Trigonal ZrCr2MoN4 from first principles

This crystal was built from ZrW2MoN4 (P3m1; itself made from MoN by substitution) by replacing W by Cr.

How was it computed?
Structure relaxed by r2SCAN in the program VASP. Relaxed separately: PBEsol (GPAW) and the machine-learned potential PET-OMat-S.

Computing times, on virtual CPUs of a shared Intel Xeon server
Method | k-points | One run
r2SCAN (VASP) | 14×14×3 | not given
r2SCAN (GPAW) | 14×14×3 | 5.8 min on 8 CPUs
PBEsol (GPAW) | 14×14×3 | 2.7 min on 8 CPUs
rSCAN (VASP) | 14×14×3 | not given
PET-OMat-S | n/a | under 1 s on 1 CPU
One run is the wall time to compute the 8-atom cell from scratch, at fixed geometry with those k-points, plus any analysis of its bands, orbitals and charges, which differs between methods.

r2SCAN tends to overstate a metal's moments. Bulk ZrCr2MoN4 was computed with parallel spins. At its relaxed geometry under PBEsol, one antiparallel start ends about 30 meV per magnetic atom lower, so the moment, gap and stability given are not the ground state's. That test may not hold for r2SCAN, which finds much larger moments. A review of the runs doubts the spin moment per atom and formation energy from LDA (VASP), as the run may have ended in a false, metastable or unconverged electronic or spin state.

Where are the atoms?
{"space_group": "P3m1 (No. 156)", "abc_angstrom": [2.958, 2.958, 10.761], "angles": [90, 90, 120], "sites": [["N", "1c", 0.6667, 0.3333, 0.1416], ["N", "1b", 0.3333, 0.6667, 0.3695], ["N", "1c", 0.6667, 0.3333, 0.5985], ["N", "1b", 0.3333, 0.6667, 0.8852], ["Zr", "1a", 0, 0, 0.7431], ["Mo", "1a", 0, 0, 0.0141], ["Cr", "1a", 0, 0, 0.257], ["Cr", "1a", 0, 0, 0.4911]]}

What is known of its stability?
At 0 K, PET-OMat-S finds it unstable, with imaginary vibration in a supercell of 32 atoms (down to 141i cm⁻¹).

What does the calculation predict?
Method | Formation energy (eV/atom) | Spin moment per atom (μB) | Volume per atom (Å³) | Bulk modulus (GPa)
r2SCAN | −0.802 | 0.71 | 10.19 | n/a
PBEsol | n/a | 0.43 | 9.60 | n/a
PET-OMat-S | −0.683 | n/a | 9.95 | 231

It has no band gap in r2SCAN, and the states at the Fermi level are mainly Cr d and Mo d. LDA in the program VASP disagrees on the spin moment per atom, giving 0.14 μB.